Relaxed structures: Hg5Se3Te2

In Hg5Se3Te2, one Hg atom in 15 (site 3 of 3) was replaced by Ga or Bi. All runs used one cell of 30 atoms, in which the atoms and the lattice relaxed.

Hg5Se3Te2 (Cm), relaxed in r2SCAN (our DFT code):
{"group": "Cm", "cell": {"a": 7.757, "b": 22.423, "c": 4.481, "beta": 125.28}, "sites": [["Hg", "2a", 0.4986, 0, 0.9983], ["Hg", "4b", 0.0172, 0.2924, 0.0172], ["Hg", "4b", 0.4836, 0.4027, 0.9836], ["Se", "2a", 0.2414, 0.5, 0.7414], ["Se", "4b", 0.2523, 0.3004, 0.7524], ["Te", "4b", 0.2519, 0.1041, 0.752]]}

Hg5Se3Te2 (Cm), relaxed in PBEsol (our DFT code):
{"group": "Cm", "cell": {"a": 7.691, "b": 22.221, "c": 4.441, "beta": 125.24}, "sites": [["Hg", "2a", 0.0023, 0.5, 0.002], ["Hg", "4b", 0.0158, 0.2933, 0.0157], ["Hg", "4b", 0.4829, 0.4019, 0.9829], ["Se", "2a", 0.2431, 0.5, 0.743], ["Se", "4b", 0.2519, 0.3001, 0.752], ["Te", "4b", 0.2517, 0.1036, 0.7518]]}

Hg5Se3Te2 (Cm), relaxed in r2SCAN+D3(BJ) (our DFT code):
{"group": "Cm", "cell": {"a": 7.709, "b": 22.292, "c": 4.455, "beta": 125.29}, "sites": [["Hg", "2a", 0.4964, 0, 0.9961], ["Hg", "4b", 0.0184, 0.2917, 0.0183], ["Hg", "4b", 0.4839, 0.4033, 0.9839], ["Se", "2a", 0.2398, 0.5, 0.7397], ["Se", "4b", 0.2525, 0.3008, 0.7526], ["Te", "4b", 0.2521, 0.1046, 0.7523]]}

Hg5Se3Te2 (Cm), relaxed in HSE06 (our DFT code):
{"group": "Cm", "cell": {"a": 7.749, "b": 22.404, "c": 4.48, "beta": 125.29}, "sites": [["Hg", "2a", 0.0038, 0.5, 0.0037], ["Hg", "4b", 0.0142, 0.2935, 0.0143], ["Hg", "4b", 0.4835, 0.4016, 0.9838], ["Se", "2a", 0.2448, 0.5, 0.7446], ["Se", "4b", 0.2513, 0.3, 0.7512], ["Te", "4b", 0.2517, 0.1032, 0.7517]]}

Hg5Se3Te2 (Cm), relaxed in rev-vdW-DF2 (CP2K):
{"group": "Cm", "cell": {"a": 7.854, "b": 22.704, "c": 4.539, "beta": 125.28}, "sites": [["Hg", "2a", 0.4986, 0, 0.9988], ["Hg", "4b", 0.0174, 0.2912, 0.0179], ["Hg", "4b", 0.4842, 0.4032, 0.9835], ["Se", "2a", 0.2401, 0.5, 0.7403], ["Se", "4b", 0.2514, 0.3011, 0.7518], ["Te", "4b", 0.2527, 0.1046, 0.7522]]}

Ga substituting for Hg (site 3 of 3) in Hg5Se3Te2 (Cm), 1 in 15, relaxed in r2SCAN (our DFT code):
30
Lattice="-4.4896 0 -6.3094 -8.9438 0 6.2843 2.2448 11.2416 3.1547" pbc="T T T"
Se -4.332 0 -4.53
Hg -6.819 0 -3.021
Hg -2.187 9.076 -3.003
Te -2.18 2.166 -1.679
Se -6.695 6.787 -1.663
Te -6.754 2.363 -1.555
Se -2.261 6.746 -1.62
Hg -8.931 6.524 -0.207
Hg -4.504 6.575 -0.126
Hg -4.457 2.151 0.04
Hg -9.024 2.197 0.141
Hg 0.058 2.166 0.151
Se -8.963 4.504 1.54
Se -4.45 4.454 1.492
Se -0.017 4.495 1.535
Te -8.953 8.856 1.516
Te 0.065 9.075 1.476
Se -4.458 0 1.61
Te -4.509 8.879 1.599
Se -9.102 0 1.726
Hg -6.686 4.718 2.948
Hg -11.226 4.628 3.023
Hg -2.259 4.667 3.029
Ga -11.179 0 3.055
Hg -2.213 9.09 3.195
Hg -6.631 0 3.256
Hg -6.779 9.045 3.295
Te -6.708 2.386 4.671
Se -6.718 6.737 4.695
Hg -8.982 6.613 6.178

Ga substituting for Hg (site 3 of 3) in Hg5Se3Te2 (Cm), 1 in 15, relaxed in PBEsol (our DFT code):
30
Lattice="-4.4793 0 -6.272 -8.8528 0 6.1969 2.2396 11.1075 3.136" pbc="T T T"
Se -4.324 0 -4.547
Hg -6.718 0 -3.094
Hg -2.195 8.935 -3.002
Se -6.647 6.699 -1.658
Te -2.176 2.158 -1.648
Te -6.694 2.317 -1.568
Se -2.247 6.651 -1.603
Hg -8.875 6.491 -0.204
Hg -4.483 6.518 -0.125
Hg -4.444 2.136 0.044
Hg -8.95 2.196 0.097
Hg 0.044 2.172 0.134
Se -4.408 4.409 1.478
Se -8.874 4.457 1.503
Se -0.007 4.456 1.533
Te -8.865 8.779 1.478
Te 0.063 8.95 1.488
Se -9.005 0 1.647
Se -4.407 0 1.594
Te -4.455 8.79 1.568
Hg -11.128 4.554 2.948
Hg -6.635 4.617 2.932
Ga -11.086 0 2.991
Hg -2.243 4.589 3.011
Hg -6.644 0 3.112
Hg -6.71 8.912 3.233
Hg -2.204 8.971 3.18
Te -6.625 2.329 4.614
Se -6.634 6.65 4.639
Hg -8.889 6.554 6.084

Ga substituting for Hg (site 3 of 3) in Hg5Se3Te2 (Cm), 1 in 15, relaxed in GAM (VASP):
30
Lattice="-4.6442 0 -6.5303 -9.3038 0 6.5413 2.3221 11.63 3.2651" pbc="T T T"
Se -4.465 0 -4.691
Hg -7.086 0 -3.108
Hg -2.253 9.366 -3.136
Te -2.284 2.21 -1.733
Se -6.954 7.005 -1.695
Se -2.341 6.968 -1.674
Te -7.003 2.426 -1.592
Hg -9.269 6.797 -0.152
Hg -4.66 6.813 -0.121
Hg -4.634 2.239 0.064
Hg -9.348 2.303 0.15
Hg 0.069 2.264 0.129
Te 0.038 9.42 1.532
Se -4.632 4.625 1.57
Se -9.301 4.669 1.622
Se -0.019 4.662 1.591
Te -9.3 9.198 1.609
Se -4.652 0 1.683
Te -4.681 9.204 1.673
Se -9.511 0 1.812
Hg -6.947 4.833 3.113
Hg -2.338 4.817 3.144
Ga -11.631 0 3.19
Hg -11.638 4.769 3.164
Hg -2.312 9.391 3.329
Hg -6.927 0 3.363
Hg -7.026 9.327 3.415
Te -6.978 2.432 4.874
Se -6.979 6.96 4.887
Hg -9.316 6.861 6.429

Ga substituting for Hg (site 3 of 3) in Hg5Se3Te2 (Cm), 1 in 15, relaxed in r2SCAN+D3(BJ) (our DFT code):
30
Lattice="-4.4647 0 -6.2726 -8.8859 0 6.2417 2.2324 11.1781 3.1363" pbc="T T T"
Se -4.309 0 -4.5
Hg -6.766 0 -3.012
Hg -2.175 9.03 -2.986
Te -2.164 2.161 -1.67
Se -6.653 6.757 -1.658
Te -6.716 2.353 -1.551
Se -2.249 6.714 -1.607
Hg -8.876 6.476 -0.215
Hg -4.481 6.532 -0.125
Hg -4.431 2.132 0.032
Hg 0.057 2.148 0.15
Hg -8.972 2.175 0.138
Se -4.42 4.421 1.479
Se -8.908 4.474 1.528
Se -0.017 4.464 1.529
Te -8.896 8.797 1.498
Te 0.069 9.017 1.467
Se -4.427 0 1.602
Te -4.484 8.825 1.586
Se -9.035 0 1.719
Hg -6.644 4.703 2.921
Ga -11.107 0 3.04
Hg -11.157 4.611 3.002
Hg -2.248 4.646 3.011
Hg -6.592 0 3.235
Hg -2.199 9.046 3.168
Hg -6.74 9.003 3.274
Te -6.663 2.381 4.635
Se -6.676 6.704 4.664
Hg -8.925 6.567 6.139

Ga substituting for Hg (site 3 of 3) in Hg5Se3Te2 (Cm), 1 in 15, relaxed in HSE06 (our DFT code):
30
Lattice="-4.4909 0 -6.3099 -8.9563 0 6.2918 2.2454 11.2196 3.1549" pbc="T T T"
Se -4.332 0 -4.552
Hg -6.797 0 -3.046
Hg -2.198 9.03 -3.016
Te -2.199 2.164 -1.668
Se -6.702 6.757 -1.65
Se -2.265 6.722 -1.619
Te -6.755 2.341 -1.548
Hg -8.941 6.553 -0.18
Hg -4.503 6.583 -0.12
Hg -9.026 2.218 0.141
Hg -4.469 2.169 0.064
Hg 0.048 2.189 0.139
Se -8.965 4.506 1.545
Se -4.456 4.462 1.505
Se -0.02 4.498 1.536
Te -8.963 8.865 1.534
Te 0.046 9.056 1.487
Se -4.461 0 1.618
Te -4.51 8.879 1.607
Se -9.12 0 1.719
Hg -11.227 4.612 3.011
Hg -2.258 4.636 3.035
Hg -6.696 4.666 2.974
Ga -11.194 0 3.064
Hg -6.66 0 3.22
Hg -2.224 9.051 3.219
Hg -6.78 9.002 3.296
Te -6.718 2.355 4.689
Se -6.719 6.714 4.7
Hg -8.981 6.608 6.165

Bi substituting for Hg (site 3 of 3) in Hg5Se3Te2 (Cm), 1 in 15, relaxed in r2SCAN (our DFT code):
30
Lattice="-4.597 0 -6.3568 -9.0779 0 6.2743 2.2985 11.2672 3.1784" pbc="T T T"
Se -4.894 0 -4.768
Hg -2.276 9.074 -3.107
Hg -7.076 0 -2.986
Se -2.301 6.75 -1.669
Se -6.843 6.758 -1.655
Te -2.315 2.336 -1.595
Te -6.823 2.415 -1.648
Hg -4.581 6.549 -0.219
Hg -9.101 6.582 -0.133
Hg -4.667 2.192 0.134
Hg 0.023 2.194 0.071
Hg -9.053 2.261 0.099
Se -8.785 0 1.547
Se -4.544 4.509 1.524
Se -0.002 4.517 1.509
Te -4.524 8.852 1.53
Se -4.521 0 1.619
Se -9.062 4.518 1.574
Te -9.032 8.905 1.589
Te -0.016 8.931 1.583
Bi -11.405 0 2.824
Hg -11.428 4.665 2.904
Hg -6.803 4.685 3.045
Hg -2.283 4.718 2.959
Hg -6.672 0 3.274
Hg -6.755 9.006 3.277
Hg -2.368 9.075 3.313
Te -6.733 2.363 4.768
Se -6.764 6.749 4.752
Hg -9.13 6.603 6.082

Bi substituting for Hg (site 3 of 3) in Hg5Se3Te2 (Cm), 1 in 15, relaxed in PBEsol (our DFT code):
30
Lattice="-4.5454 0 -6.313 -8.9832 0 6.2363 2.2727 11.1672 3.1565" pbc="T T T"
Se -4.825 0 -4.754
Hg -2.241 8.962 -3.068
Hg -6.975 0 -3.02
Te -2.283 2.337 -1.557
Te -6.748 2.373 -1.631
Se -6.769 6.692 -1.634
Se -2.272 6.681 -1.638
Hg -4.533 6.521 -0.186
Hg -9.01 6.542 -0.131
Hg -4.601 2.191 0.136
Hg 0.032 2.205 0.088
Hg -8.972 2.255 0.083
Se -8.717 0 1.507
Se -4.496 4.475 1.522
Se 0 4.486 1.518
Te -4.475 8.794 1.525
Se -4.483 0 1.598
Se -8.972 4.482 1.553
Te -8.947 8.834 1.563
Te -0.011 8.83 1.599
Bi -11.281 0 2.838
Hg -11.293 4.611 2.907
Hg -6.737 4.625 3.025
Hg -2.26 4.646 2.97
Hg -6.629 0 3.214
Hg -6.699 8.912 3.239
Hg -2.328 8.976 3.292
Te -6.674 2.333 4.719
Se -6.699 6.686 4.71
Hg -9.02 6.556 6.064

Bi substituting for Hg (site 3 of 3) in Hg5Se3Te2 (Cm), 1 in 15, relaxed in GAM (VASP):
30
Lattice="-4.7091 0 -6.6116 -9.4186 0 6.612 2.3545 11.6665 3.3058" pbc="T T T"
Se -4.871 0 -4.971
Hg -7.181 0 -3.221
Hg -2.292 9.312 -3.207
Te -7.049 2.429 -1.661
Se -7.064 6.998 -1.677
Se -2.372 6.972 -1.674
Te -2.369 2.43 -1.602
Hg -9.399 6.842 -0.108
Hg -4.734 6.834 -0.118
Hg -9.383 2.379 0.08
Hg 0.063 2.354 0.099
Hg -4.789 2.285 0.166
Se -9.269 0 1.645
Se -4.709 4.669 1.629
Se -0.017 4.695 1.632
Te -4.695 9.238 1.644
Se -4.722 0 1.724
Se -9.403 4.684 1.653
Te -9.396 9.245 1.669
Te -0.015 9.237 1.704
Hg -11.773 4.841 3.138
Bi -11.768 0 3.159
Hg -7.045 4.825 3.198
Hg -2.38 4.833 3.188
Hg -6.994 0 3.397
Hg -7.028 9.288 3.386
Hg -2.435 9.381 3.471
Te -7.041 2.422 4.974
Se -7.049 6.983 4.958
Hg -9.418 6.826 6.443

Bi substituting for Hg (site 3 of 3) in Hg5Se3Te2 (Cm), 1 in 15, relaxed in r2SCAN+D3(BJ) (our DFT code):
30
Lattice="-4.589 0 -6.289 -9.0466 0 6.1962 2.2945 11.1992 3.1445" pbc="T T T"
Se -4.933 0 -4.709
Hg -2.304 9.053 -3.108
Hg -7.055 0 -2.891
Se -6.823 6.73 -1.652
Se -2.306 6.722 -1.683
Te -2.329 2.301 -1.62
Te -6.826 2.431 -1.63
Hg -4.564 6.485 -0.254
Hg -9.051 6.529 -0.128
Hg -0.01 2.146 0.037
Hg -9.025 2.228 0.142
Hg -4.67 2.157 0.109
Se -4.529 4.469 1.492
Se -0.012 4.477 1.461
Te -4.532 8.768 1.514
Te -0.034 8.898 1.524
Se -8.695 0 1.58
Se -4.473 0 1.604
Se -9.023 4.491 1.582
Te -8.991 8.84 1.599
Bi -11.37 0 2.705
Hg -11.416 4.635 2.837
Hg -2.269 4.714 2.891
Hg -6.756 4.67 3.017
Hg -6.568 0 3.284
Hg -6.73 8.971 3.286
Hg -2.375 9.042 3.254
Te -6.696 2.36 4.744
Se -6.728 6.708 4.727
Hg -9.121 6.564 5.982

Bi substituting for Hg (site 3 of 3) in Hg5Se3Te2 (Cm), 1 in 15, relaxed in HSE06 (our DFT code):
30
Lattice="-4.5663 0 -6.3556 -9.1409 0 6.3625 2.2831 11.2067 3.1778" pbc="T T T"
Se -4.83 0 -4.768
Hg -7.006 0 -3.061
Hg -2.253 8.977 -3.085
Te -2.317 2.322 -1.551
Te -6.848 2.36 -1.587
Se -6.856 6.713 -1.602
Se -2.302 6.697 -1.63
Hg -4.573 6.556 -0.161
Hg -9.11 6.572 -0.095
Hg 0.03 2.23 0.093
Hg -9.09 2.273 0.119
Hg -4.652 2.206 0.16
Se -0.019 4.51 1.548
Se -8.873 0 1.59
Se -9.111 4.501 1.625
Se -4.573 4.494 1.576
Te -4.565 8.847 1.59
Te -0.034 8.885 1.627
Se -4.576 0 1.658
Te -9.108 8.877 1.653
Bi -11.425 0 2.954
Hg -11.438 4.635 2.99
Hg -2.289 4.651 3.016
Hg -6.827 4.635 3.082
Hg -6.729 0 3.286
Hg -6.807 8.933 3.297
Hg -2.369 9.001 3.338
Te -6.824 2.33 4.831
Se -6.828 6.706 4.803
Hg -9.155 6.571 6.168

Bi substituting for Hg (site 3 of 3) in Hg5Se3Te2 (Cm), 1 in 15, relaxed in rev-vdW-DF2 (CP2K):
30
Lattice="-4.6668 0 -6.4168 -9.2075 0 6.3274 2.3334 11.397 3.2084" pbc="T T T"
Se -5.009 0 -4.783
Hg -2.307 9.217 -3.145
Hg -7.213 0 -2.988
Te -6.942 2.467 -1.661
Se -6.948 6.848 -1.687
Se -2.346 6.845 -1.703
Te -2.341 2.364 -1.627
Hg -4.651 6.609 -0.248
Hg -9.221 6.629 -0.144
Hg -4.718 2.205 0.096
Hg 0.026 2.18 0.063
Hg -9.182 2.268 0.133
Se -4.615 4.549 1.522
Se -0.012 4.552 1.505
Te -4.609 8.93 1.547
Se -8.888 0 1.612
Se -4.586 0 1.626
Se -9.194 4.565 1.607
Te -9.147 8.984 1.614
Te -0.008 9.033 1.581
Bi -11.574 0 2.808
Hg -11.613 4.724 2.916
Hg -2.318 4.788 2.96
Hg -6.887 4.768 3.064
Hg -6.72 0 3.338
Hg -6.849 9.129 3.341
Hg -2.385 9.192 3.304
Te -6.813 2.413 4.823
Se -6.86 6.832 4.816
Hg -9.28 6.673 6.124
